Trigonal SrNiMn2 from first principles

SrNiMn2 was modelled from SrNiCu2 (R3m) by replacing Cu by Mn.

The geometry is from r2SCAN (our DFT code, 500 eV cutoff) under symmetry constraints. Values from the hybrid HSE06 (our DFT code) and PBEsol (our DFT code) follow a separate relaxation.

Computing times, on virtual CPUs of a shared AMD EPYC server
Method | k-points | One run
r2SCAN (our DFT code) | 11×11×11 | 2 min on 2 CPUs
PBEsol (our DFT code) | 11×11×11 | 1.7 min on 1 CPU
LAK (VASP) | 11×11×11 | not given
HSE06 (our DFT code) | 9×9×9 | 2 min on 12 CPUs
One run is the wall time to compute the 4-atom cell from scratch, at fixed geometry with those k-points, plus any analysis of its bands, orbitals and charges, which differs between methods.

r2SCAN tends to overstate a metal's moments. The formation energy's elemental references include antiferromagnetic fcc Mn. HSE06 tends to make a metal's bands too wide and its moments too large, so a GGA is often nearer to measurement. The density of states is a broadened average over interpolated bands, and can be 20% or more from the value at the Fermi level itself. Bulk SrNiMn2 was computed with parallel spins. At its relaxed geometry under PBEsol, the lower of two antiparallel starts ends about 155 meV per magnetic atom lower, so the moment, gap and stability given are not the ground state's. That test may not hold for r2SCAN, which finds much larger moments.

Property | Method and value
Formation energy (eV/atom) | r2SCAN gives 0.075, HSE06 gives 0.084, PBEsol gives 0.428
Spin moment per atom (μB) | r2SCAN gives 2.17, HSE06 gives 2.33, PBEsol gives 1.44
Volume per atom (Å³) | r2SCAN gives 22.68, HSE06 gives 24.11, PBEsol gives 19.49
Bulk modulus (GPa) | PBEsol gives 55
Density of states at E_F (states/eV per atom) | r2SCAN gives 0.47, HSE06 gives 0.48, PBEsol gives 1.25
Shear modulus (GPa) | PBEsol gives 27

It has no band gap in r2SCAN. It has none in HSE06 either.

At 0 K, r2SCAN finds no imaginary vibration at the zone centre. In r2SCAN it is unstable against its elements.

{"space_group": "R3m (No. 160, hexagonal axes)", "abc_angstrom": [4.3, 4.3, 16.996], "angles": [90, 90, 120], "sites": [["Ni", "3a", 0, 0, 0.8214], ["Mn", "3a", 0, 0, 0.4761], ["Mn", "3a", 0, 0, 0.1953], ["Sr", "3a", 0, 0, 0.0045]]}